Relaxed structures: SrHfO3

One point defect at a time was put into SrHfO3: O vacancy; Sr vacancy; Hf vacancy. The perfect cell has 30 atoms. Its lattice was held, and the atoms relaxed.

SrHfO3 (R-3c), relaxed in r2SCAN:
{"group": "R-3c", "cell": {"a": 5.801, "c": 14.106}, "sites": [["Hf", "6b", 0, 0, 0], ["O", "18e", 0, 0.4371, 0.75], ["Sr", "6a", 0, 0, 0.25]]}

A neutral O vacancy in SrHfO3 (R-3c), 30-atom cell, relaxed in r2SCAN:
{"group": "C2", "cell": {"a": 10.047, "b": 5.801, "c": 14.106, "beta": 90.0}, "sites": [["Hf", "4c", 0.0039, 0.6676, 0.2493], ["Hf", "4c", 0.1618, 0.1671, 0.9184], ["Hf", "4c", 0.167, 0.1672, 0.4167], ["O", "2b", 0, 0.2141, 0.5], ["O", "4c", 0.0501, 0.3772, 0.8288], ["O", "4c", 0.0548, 0.9625, 0.3256], ["O", "4c", 0.1019, 0.8756, 0.8456], ["O", "4c", 0.1118, 0.4618, 0.3421], ["O", "4c", 0.1663, 0.6236, 0.6688], ["O", "4c", 0.1765, 0.7106, 0.1714], ["O", "4c", 0.2216, 0.8724, 0.4916], ["O", "4c", 0.2279, 0.4596, 0.9915], ["Sr", "2a", 0, 0.662, 0], ["Sr", "2b", 0, 0.6612, 0.5], ["Sr", "4c", 0.1658, 0.1747, 0.6676], ["Sr", "4c", 0.1721, 0.1614, 0.1683]]}

A neutral O vacancy in SrHfO3 (R-3c), 30-atom cell, relaxed in PBEsol:
{"group": "C2", "cell": {"a": 10.009, "b": 5.779, "c": 14.04, "beta": 90.0}, "sites": [["Hf", "4c", 0.0048, 0.6675, 0.2492], ["Hf", "4c", 0.1611, 0.1664, 0.9184], ["Hf", "4c", 0.1672, 0.167, 0.4166], ["O", "2b", 0, 0.2158, 0.5], ["O", "4c", 0.0471, 0.3757, 0.829], ["O", "4c", 0.0536, 0.9661, 0.3246], ["O", "4c", 0.1015, 0.8726, 0.847], ["O", "4c", 0.1135, 0.465, 0.3431], ["O", "4c", 0.1657, 0.6221, 0.669], ["O", "4c", 0.1791, 0.7138, 0.1726], ["O", "4c", 0.2204, 0.8691, 0.4904], ["O", "4c", 0.2273, 0.4611, 0.9911], ["Sr", "2a", 0, 0.6598, 0], ["Sr", "2b", 0, 0.6598, 0.5], ["Sr", "4c", 0.1656, 0.176, 0.6675], ["Sr", "4c", 0.1729, 0.1599, 0.1681]]}

A neutral Sr vacancy in SrHfO3 (R-3c), 30-atom cell, spin-polarized, relaxed in r2SCAN (doubtful: the cell's symmetry or starting geometry may have kept it from a lower structure):
{"group": "P321", "cell": {"a": 5.801, "c": 14.106}, "sites": [["Hf", "2c", 0, 0, 0.2532], ["Hf", "2d", "1/3", "2/3", 0.0841], ["Hf", "2d", "1/3", "2/3", 0.5861], ["O", "3e", 0, 0.44, 0], ["O", "3f", 0, 0.5281, 0.5], ["O", "6g", 0.1067, 0.7762, 0.1653], ["O", "6g", 0.1113, 0.3465, 0.6741], ["Sr", "1a", 0, 0, 0], ["Sr", "2d", "1/3", "2/3", 0.3389], ["Sr", "2d", "1/3", "2/3", 0.8333]]}

A neutral Sr vacancy in SrHfO3 (R-3c), 30-atom cell, spin-polarized, relaxed in PBEsol (doubtful: the cell's symmetry or starting geometry may have kept it from a lower structure):
{"group": "P321", "cell": {"a": 5.779, "c": 14.04}, "sites": [["Hf", "2c", 0, 0, 0.2536], ["Hf", "2d", "1/3", "2/3", 0.0841], ["Hf", "2d", "1/3", "2/3", 0.5849], ["O", "3e", 0, 0.4368, 0], ["O", "3f", 0, 0.5279, 0.5], ["O", "6g", 0.103, 0.7737, 0.1645], ["O", "6g", 0.1076, 0.3478, 0.6752], ["Sr", "1a", 0, 0, 0], ["Sr", "2d", "1/3", "2/3", 0.3413], ["Sr", "2d", "1/3", "2/3", 0.8317]]}

A neutral Hf vacancy in SrHfO3 (R-3c), 30-atom cell, spin-polarized, relaxed in r2SCAN (doubtful: the cell's symmetry or starting geometry may have kept it from a lower structure):
{"group": "P-3", "cell": {"a": 5.801, "c": 14.106}, "sites": [["Hf", "1b", 0, 0, 0.5], ["Hf", "2d", "1/3", "2/3", 0.3358], ["Hf", "2d", "1/3", "2/3", 0.8241], ["O", "6g", 0.001, 0.4309, 0.2526], ["O", "6g", 0.0927, 0.3536, 0.912], ["O", "6g", 0.1057, 0.7666, 0.4197], ["Sr", "2c", 0, 0, 0.2209], ["Sr", "2d", "1/3", "2/3", 0.0613], ["Sr", "2d", "1/3", "2/3", 0.5778]]}

A neutral Hf vacancy in SrHfO3 (R-3c), 30-atom cell, spin-polarized, relaxed in PBEsol (doubtful: the cell's symmetry or starting geometry may have kept it from a lower structure):
{"group": "P-3", "cell": {"a": 5.779, "c": 14.04}, "sites": [["Hf", "1b", 0, 0, 0.5], ["Hf", "2d", "1/3", "2/3", 0.3352], ["Hf", "2d", "1/3", "2/3", 0.8235], ["O", "6g", 0.0013, 0.5804, 0.7446], ["O", "6g", 0.0962, 0.359, 0.9127], ["O", "6g", 0.104, 0.7629, 0.4211], ["Sr", "2c", 0, 0, 0.2136], ["Sr", "2d", "1/3", "2/3", 0.0586], ["Sr", "2d", "1/3", "2/3", 0.5785]]}
